Crystal record: GdAsO4 (I41/amd)

The starting structure is Materials Project mp-776200.

Method
VASP relaxed the atoms and the lattice in PBE+U, with PBE PAW potentials (O, As, Gd), a 520 eV cutoff, Gaussian smearing of 0.05 eV, U = 6 eV on Gd f and 5×5×5 k-points along the computed cell's own vectors. The spins are collinear and spin–orbit coupling is left out, so no moment has an orbital part. An atom's moment is the part within a sphere round it, so the atoms' moments needn't add up to the cell's. In a test, a search of spin orders like the one below ended with antiparallel spins for three in four known antiferromagnets, and with parallel ones for seven in eight ferromagnets.

Computing times, on virtual CPUs of a shared server
Method | k-points | Work | Runs | Total CPU time
PBE+U (VASP) | 5×5×5 | 1 cell of 12 atoms, relaxed | 5 | 5.8 h
A total includes any relaxation, mostly from another method's geometry, and further runs for band edges, spin states, other properties or references, whose cells and meshes can differ.

The PBE+U formation energy is against the pure elements, each relaxed by the same method. It includes the fitted corrections of Wang et al. (2021) that the Materials Project uses: −0.687 eV for each O. In a test on known compounds, such values lay typically 0.05 eV per atom from measured enthalpies, and over 0.18 in one case of ten. It doesn't show whether the crystal is stable against other compounds.

Structure
The crystal is tetragonal, I41/amd (No. 141, origin choice 1), with a = 7.251 Å, c = 6.431 Å. These and the sites are of the conventional cell, and the computed one has 12 atoms.

Element | Site | Position | Spin moment in PBE+U (μB)
O | 16h | 0.3200, 0, 0.0756 | −0.01
As | 4b | 0, 0, 1/2 | 0.00
Gd | 4a | 0, 0, 0 | 6.84

Results
Net spin moment of the 12-atom cell: PBE+U gives 14.00 μB
Formation energy: PBE+U gives −2.805 eV/atom
Volume: PBE+U gives 14.09 Å³ per atom

In PBE+U the state given has parallel spins, and a gap at the computed k-points. Its spins started with sizes of 7 μB on Gd. The crystal was first relaxed from a start with parallel spins, and two other patterns of signs were then tried at that geometry. The first state is the one given. The nearest other had antiparallel spins that cancel, and lay within 1 meV per atom of Gd of it, above or below. So small a difference leaves the true order open. The relaxation kept the symmetry of the atoms and their starting spins. Any distortions of under 0.02 Å were then averaged out.

Experiment
The measured lattice constant a is 7.14 Å (Durif et al., 1957), while PBE+U gives 7.251 Å. The measured lattice constant c is 6.34 Å (Durif et al., 1957), while PBE+U gives 6.431 Å.